Computed properties of GeMoAs2F4 (Amm2)

This crystal was built from GeMoN2F4 (Cm; itself made from PNF2 by substitution) by replacing N by As.

Method
GPAW relaxed the cell in PBE+D3(BJ), with GPAW's PBE PAW data sets, plane waves to 850 eV, Gaussian smearing of 0.02 eV, D3(BJ) dispersion. That geometry also served for the hybrid HSE06 (VASP).

Computing times, on virtual CPUs of a shared server
Method | k-points | One run
PBE+D3(BJ) (GPAW) | 6×6×4 | 4.2 min on 2 CPUs
mBJ (VASP) | 6×6×4 | not given
HSE06 (VASP) | 3×3×3 | not given
One run is the wall time to compute the 8-atom cell from scratch, at fixed geometry with those k-points, plus any analysis of its bands, orbitals and charges, which differs between methods.

A machine-learned potential finds that this structure, once disturbed, distorts and gains at least 334 meV per atom. Relaxed with PBE+D3(BJ) (VASP) in place of PBE+D3(BJ) (GPAW), this cell has proportions that differ by 4%, so its geometry is uncertain. The HSE06 k-mesh misses a band edge, which was reached by a step of 0.32 eV along the PBE+D3(BJ) bands. In PBE+D3(BJ), the conduction edge lies off the points of symmetry and was only roughly located, which at times puts the electron mass 10% or more off.

Structure
The crystal is orthorhombic (Amm2). Its primitive cell in JSON:
{"lattice_angstrom": [[3.1541, -4.3807, -0.0001], [3.1541, 4.3807, -0.0001], [0.0002, 0.0, 5.8838]], "species": ["As", "As", "F", "F", "F", "F", "Ge", "Mo"], "fractional": [[0.9547, 0.9547, 0.7634], [0.9547, 0.9547, 0.1921], [0.3387, 0.6423, 0.9777], [0.7324, 0.3698, 0.4777], [0.6423, 0.3387, 0.9777], [0.3698, 0.7324, 0.4777], [0.2993, 0.2993, 0.9777], [0.7081, 0.7081, 0.4777]]}

Properties
Band gap (eV): PBE+D3(BJ) gives 0.83, HSE06 gives 1.52
Formation energy (eV/atom): PBE+D3(BJ) gives −1.107
Volume per atom (Å³): PBE+D3(BJ) gives 20.32
Harmonic-mean electron mass (m_e): PBE+D3(BJ) gives 1.404

In PBE+D3(BJ) the valence edge is mainly As p and F p. In VASP, PBE+D3(BJ) gives a volume per atom of 21.48 Å³. Local-orbital rev-vdW-DF2 in the program CP2K has no result, as its relaxation didn't settle in 14 steps. The machine-learned potential PET-MAD-S 1.6+D3(BJ) has no result, as it relaxes the crystal to another structure.